Orthorhombic Cr2Fe3Sn3 from first principles

This crystal was derived from Mn2Fe3Ga3 (Pmmm) by replacing Ga by Sn, then replacing Mn by Cr.

We optimised the atoms and lattice with plane-wave PBEsol in VASP, keeping the symmetry. We then ran r2SCAN (VASP) on the result. For comparison we relaxed it with the machine-learned potential SevenNet-0.

Computing times, on virtual CPUs of a shared Intel Xeon server
Method | k-points | One run
PBEsol (VASP) | 10×10×5 | not given
r2SCAN (VASP) | 10×10×5 | not given
SevenNet-0 | n/a | under 1 s on 1 CPU
PBEsol+DMFT (w2dynamics) | 10×10×4 | 12 min on 16 CPUs
One run is the wall time to compute the 8-atom cell from scratch, at fixed geometry with those k-points, plus any analysis of its bands, orbitals and charges, which differs between methods. DMFT's k-points and times are for primitive cells, which can have fewer atoms, and one run covers its bands and all the iterations of its loop.

The density of states is a broadened average over interpolated bands, and can be 20% or more from the value at the Fermi level itself. Bulk Cr2Fe3Sn3 was computed with parallel spins. At its relaxed geometry under PBEsol, one antiparallel start ends about 55 meV per magnetic atom higher, and no other order was tried.

Property | PBEsol | SevenNet-0 | r2SCAN
Formation energy (eV/atom) | 0.276 | 0.206 | n/a
Spin moment per atom (μB) | 1.27 | n/a | 1.53
Volume per atom (Å³) | 14.82 | 15.38 | n/a
Bulk modulus (GPa) | n/a | 95 | n/a
Density of states at E_F (states/eV per atom) | 0.92 | n/a | 0.55

It has no band gap in PBEsol, and the states at the Fermi level are mainly Fe d and Cr d. Dynamical mean-field theory (PBEsol+DMFT in w2dynamics; U = 4.5 eV and J = 0.7 eV on Cr d; U = 6.6 eV and J = 0.82 eV on Fe d) describes the paramagnet at 600 K. Such results depend on U and J. The paramagnet is a bad metal, in which d electrons of Cr scatter too strongly to form quasiparticles, so it has no mass enhancement. It has unscreened d moments of up to 2.9 μB.

At 0 K, SevenNet-0 finds it unstable, with imaginary vibration at the zone centre (down to 100i cm⁻¹). In PBEsol it is unstable against its elements.

The crystal is orthorhombic (Pmmm). Its primitive cell in extended XYZ format, in Å:
8
Lattice="3.7804 0 0 0 3.9171 0 0 0 8.0046" pbc="T T T"
Cr 0 0 1.934
Cr 0 0 6.071
Fe 1.89 0 0
Fe 0 1.959 0
Fe 0 1.959 4.002
Sn 1.89 0 4.002
Sn 1.89 1.959 1.776
Sn 1.89 1.959 6.228